Relaxed structures: La3Y2Se6

In La3Y2Se6, one Se atom in 18 (next to 3 Y) was replaced by S or Te. All runs used one cell of 33 atoms, in which the atoms and the lattice relaxed.

La3Y2Se6 (C2/m), relaxed in r2SCAN+D3(BJ):
{"group": "C2/m", "cell": {"a": 7.265, "b": 4.195, "c": 20.505, "beta": 96.79}, "sites": [["La", "2a", 0, 0, 0], ["La", "4i", 0.2252, 0.5, 0.1756], ["Se", "4i", 0.0895, 0, 0.2686], ["Se", "4i", 0.137, 0.5, 0.9111], ["Se", "4i", 0.1925, 0, 0.5775], ["Y", "4i", 0.0474, 0.5, 0.6422]]}

La3Y2Se6 (started in C2/m), relaxed in rVV10 (doubtful: it relaxed to a cell whose proportions differ from the given one's by over 8%):
{"group": "R-3m", "cell": {"a": 4.24, "c": 61.565}, "sites": [["La", "3b", 0, 0, 0.5], ["La", "6c", 0, 0, 0.2257], ["Se", "6c", 0, 0, 0.1368], ["Se", "6c", 0, 0, 0.3084], ["Se", "6c", 0, 0, 0.4099], ["Y", "6c", 0, 0, 0.0467]]}

La3Y2Se6 (C2/m), relaxed in HSE06+D3(BJ):
{"group": "C2/m", "cell": {"a": 7.143, "b": 4.124, "c": 20.146, "beta": 96.79}, "sites": [["La", "2a", 0, 0, 0], ["La", "4i", 0.2257, 0.5, 0.1772], ["Se", "4i", 0.0903, 0, 0.2709], ["Se", "4i", 0.1368, 0.5, 0.9104], ["Se", "4i", 0.1908, 0, 0.5727], ["Y", "4i", 0.0465, 0.5, 0.6396]]}

S substituting for Se (next to 3 Y) in La3Y2Se6 (C2/m), 1 in 18, relaxed in r2SCAN+D3(BJ):
33
Lattice="6.2814 -3.6265 0 -6.2814 -3.6265 0 0 2.4177 -20.336" pbc="T T T"
Se -4.188 -2.418 -18.528
Se 0 -2.418 -18.527
Se 4.188 -2.418 -18.527
La -2.094 -3.627 -16.757
La 2.094 -3.626 -16.757
La 0 0 -16.757
Se 0 -4.835 -14.86
Se -2.094 -1.209 -14.86
Se 2.094 -1.209 -14.861
Y -4.188 -2.416 -13.045
Y -0.001 -2.418 -13.045
Y 4.189 -2.418 -13.045
Se -2.097 -3.628 -11.72
Se 2.094 -3.623 -11.72
Se 0.003 -0.001 -11.72
Se 0 -4.835 -8.614
Se -2.094 -1.209 -8.614
S 2.094 -1.209 -8.443
Y -4.188 -2.451 -7.313
Y 0.029 -2.401 -7.313
Y 4.159 -2.401 -7.313
Se -2.085 -3.621 -5.486
Se 2.094 -3.637 -5.486
Se -0.009 0.005 -5.486
La 0 -4.835 -3.587
La -2.094 -1.209 -3.587
La 2.094 -1.209 -3.59
Se -4.188 -2.419 -1.82
Se 0.001 -2.417 -1.82
Se 4.187 -2.417 -1.82
La -2.094 -3.626 -0.007
La 2.094 -3.627 -0.007
La 0 0 -0.007

S substituting for Se (next to 3 Y) in La3Y2Se6 (C2/m), 1 in 18, relaxed in rVV10 (doubtful: it relaxed to a cell whose proportions differ from the given one's by over 8%):
33
Lattice="6.3482 -3.6651 0.0001 -6.3482 -3.6651 0.0001 0 2.4441 -20.4964" pbc="T T T"
Se -4.232 -2.443 -18.66
Se 0 -2.443 -18.659
Se 4.232 -2.443 -18.659
La -2.116 -3.664 -16.859
La 2.116 -3.664 -16.859
La 0 0.001 -16.859
Se 0 -4.886 -14.938
Se -2.116 -1.221 -14.938
Se 2.116 -1.221 -14.939
Y -4.232 -2.441 -13.103
Y -0.001 -2.443 -13.103
Y 4.233 -2.443 -13.103
Se -2.119 -3.666 -11.755
Se 2.116 -3.661 -11.755
Se 0.003 -0.001 -11.755
Se 0 -4.887 -8.738
Se -2.116 -1.222 -8.738
S 2.116 -1.222 -8.558
Y -4.232 -2.481 -7.417
Y 0.032 -2.425 -7.417
Y 4.2 -2.425 -7.417
Se -2.106 -3.66 -5.569
Se 2.116 -3.677 -5.569
Se -0.01 0.005 -5.569
La 0 -4.887 -3.645
La -2.116 -1.222 -3.645
La 2.116 -1.222 -3.65
Se -4.232 -2.445 -1.849
Se 0.001 -2.443 -1.849
Se 4.231 -2.443 -1.849
La -2.116 -3.665 -0.007
La 2.116 -3.666 -0.007
La 0 0 -0.007

S substituting for Se (next to 3 Y) in La3Y2Se6 (C2/m), 1 in 18, relaxed in HSE06+D3(BJ):
33
Lattice="6.1787 -3.566 -0.0004 -6.1787 -3.566 -0.0004 0 2.3751 -19.9795" pbc="T T T"
Se -4.119 -2.379 -18.191
Se 0 -2.38 -18.191
Se 4.119 -2.38 -18.191
La -2.06 -3.568 -16.434
La 2.06 -3.568 -16.434
La 0.001 -0.002 -16.434
Se 0 -4.756 -14.557
Se -2.059 -1.19 -14.557
Se 2.06 -1.191 -14.557
Y -4.119 -2.377 -12.766
Y -0.002 -2.38 -12.766
Y 4.121 -2.38 -12.766
Se -2.064 -3.57 -11.423
Se 2.06 -3.563 -11.423
Se 0.005 -0.004 -11.422
Se 0 -4.755 -8.553
Se -2.06 -1.189 -8.553
S 2.06 -1.189 -8.391
Y -4.119 -2.411 -7.237
Y 0.029 -2.361 -7.237
Y 4.09 -2.361 -7.237
Se -2.05 -3.561 -5.434
Se 2.06 -3.577 -5.434
Se -0.009 0.005 -5.433
La 0 -4.755 -3.553
La -2.06 -1.189 -3.552
La 2.06 -1.189 -3.558
Se -4.119 -2.379 -1.801
Se 0.001 -2.377 -1.801
Se 4.118 -2.377 -1.801
La -2.059 -3.566 -0.007
La 2.06 -3.567 -0.007
La 0 0 -0.007

Te substituting for Se (next to 3 Y) in La3Y2Se6 (C2/m), 1 in 18, relaxed in r2SCAN+D3(BJ):
33
Lattice="6.3108 -3.6435 0 -6.3108 -3.6435 0 0 2.4292 -20.4909" pbc="T T T"
La -6.31 -1.215 -20.48
La -2.104 -1.215 -20.48
La 2.104 -1.214 -20.48
Se -4.207 -2.429 -18.678
Se 0 -2.429 -18.679
Se 4.207 -2.429 -18.679
La -2.103 -3.643 -16.923
La 2.104 -3.643 -16.923
La -0.001 0 -16.923
Se 0 -4.858 -15.036
Se -2.104 -1.214 -15.036
Se 2.104 -1.214 -15.035
Y -4.207 -2.431 -13.22
Y 0.002 -2.428 -13.221
Y 4.205 -2.428 -13.221
Se -2.098 -3.64 -11.913
Se 2.104 -3.649 -11.913
Se -0.005 0.003 -11.913
Te 2.104 -1.215 -8.858
Se 0 -4.858 -8.579
Se -2.104 -1.215 -8.579
Y -0.044 -2.454 -7.239
Y 4.251 -2.454 -7.239
Y -4.207 -2.378 -7.238
Se -2.118 -3.652 -5.437
Se 2.104 -3.627 -5.437
Se 0.014 -0.008 -5.437
La 0 -4.858 -3.556
La -2.104 -1.215 -3.556
La 2.104 -1.215 -3.55
Se -4.207 -2.427 -1.793
Se -0.002 -2.43 -1.793
Se 4.209 -2.43 -1.793

Te substituting for Se (next to 3 Y) in La3Y2Se6 (C2/m), 1 in 18, relaxed in rVV10 (doubtful: it relaxed to a cell whose proportions differ from the given one's by over 8%):
33
Lattice="6.3784 -3.6825 0.0001 -6.3784 -3.6825 0.0001 0 2.4556 -20.6411" pbc="T T T"
La -6.378 -1.227 -20.63
La -2.127 -1.227 -20.63
La 2.126 -1.226 -20.63
Se -4.252 -2.455 -18.8
Se 0 -2.454 -18.801
Se 4.252 -2.454 -18.801
La -2.125 -3.682 -17.015
La 2.126 -3.682 -17.015
La -0.001 0.001 -17.015
Se 0 -4.909 -15.105
Se -2.126 -1.227 -15.105
Se 2.126 -1.226 -15.105
Y -4.252 -2.457 -13.271
Y 0.002 -2.453 -13.271
Y 4.25 -2.453 -13.271
Se -2.12 -3.678 -11.94
Se 2.126 -3.689 -11.94
Se -0.006 0.004 -11.94
Te 2.126 -1.228 -8.971
Se 0 -4.91 -8.707
Se -2.126 -1.228 -8.707
Y -0.048 -2.483 -7.338
Y 4.3 -2.483 -7.338
Y -4.252 -2.4 -7.338
Se -2.141 -3.691 -5.518
Se 2.126 -3.665 -5.518
Se 0.015 -0.009 -5.518
La 0 -4.91 -3.614
La -2.126 -1.228 -3.614
La 2.126 -1.228 -3.607
Se -4.252 -2.453 -1.821
Se -0.002 -2.456 -1.821
Se 4.254 -2.456 -1.821

Te substituting for Se (next to 3 Y) in La3Y2Se6 (C2/m), 1 in 18, relaxed in HSE06+D3(BJ):
33
Lattice="6.2012 -3.5797 -0.0001 -6.2012 -3.5797 -0.0001 0 2.3857 -20.1246" pbc="T T T"
La -6.2 -1.194 -20.114
La -2.068 -1.194 -20.114
La 2.067 -1.193 -20.115
Se -4.134 -2.388 -18.329
Se 0.001 -2.387 -18.33
Se 4.134 -2.387 -18.33
La -2.066 -3.58 -16.584
La 2.067 -3.58 -16.584
La -0.001 -0.001 -16.584
Se 0 -4.774 -14.715
Se -2.067 -1.194 -14.715
Se 2.067 -1.193 -14.715
Y -4.134 -2.391 -12.925
Y 0.003 -2.385 -12.926
Y 4.131 -2.385 -12.926
Se -2.059 -3.576 -11.596
Se 2.067 -3.589 -11.596
Se -0.008 0.004 -11.595
Te 2.067 -1.193 -8.784
Se 0 -4.773 -8.539
Se -2.067 -1.193 -8.539
Y -0.046 -2.413 -7.168
Y 4.18 -2.413 -7.168
Y -4.134 -2.333 -7.168
Se -2.083 -3.589 -5.392
Se 2.067 -3.562 -5.392
Se 0.015 -0.009 -5.392
La 0 -4.773 -3.53
La -2.067 -1.193 -3.53
La 2.067 -1.193 -3.52
Se -4.134 -2.384 -1.777
Se -0.002 -2.388 -1.777
Se 4.137 -2.388 -1.777
